Relaxed structures: Ga2PAs

Biaxial strain was applied to Ga2PAs in the (001) plane. Positive strain is tensile. The atoms and the rest of the lattice relaxed, so that the only stress is the imposed one.

Ga2PAs (Pmn21), -1% biaxial strain in the (001) plane, relaxed in PBEsol (VASP):
{"group": "Pmn2_1", "cell": {"a": 3.886, "b": 7.774, "c": 5.584}, "sites": [["As", "2a", 0, 0.1288, 0.2497], ["Ga", "2a", 0, 0.3819, 0.9912], ["Ga", "2a", 0, 0.8678, 0.009], ["P", "2a", 0, 0.6207, 0.2501]]}

Ga2PAs (Pmn21), +1% biaxial strain in the (001) plane, relaxed in PBEsol (VASP):
{"group": "Pmn2_1", "cell": {"a": 3.964, "b": 7.931, "c": 5.483}, "sites": [["As", "2a", 0, 0.1285, 0.2495], ["Ga", "2a", 0, 0.3819, 0.9915], ["Ga", "2a", 0, 0.8676, 0.0087], ["P", "2a", 0, 0.6208, 0.2503]]}

Ga2PAs (Pmn21), +2% biaxial strain in the (001) plane, relaxed in PBEsol (VASP):
{"group": "Pmn2_1", "cell": {"a": 4.003, "b": 8.01, "c": 5.432}, "sites": [["As", "2a", 0, 0.1284, 0.2494], ["Ga", "2a", 0, 0.382, 0.9916], ["Ga", "2a", 0, 0.8675, 0.0086], ["P", "2a", 0, 0.621, 0.2503]]}

Ga2PAs (Pmn21), +2% biaxial strain in the (001) plane, other dimensions held, relaxed in PBEsol (VASP):
{"group": "Pmn2_1", "cell": {"a": 4.003, "b": 8.01, "c": 5.534}, "sites": [["As", "2a", 0, 0.1285, 0.2497], ["Ga", "2a", 0, 0.3819, 0.9917], ["Ga", "2a", 0, 0.8676, 0.0086], ["P", "2a", 0, 0.6209, 0.25]]}
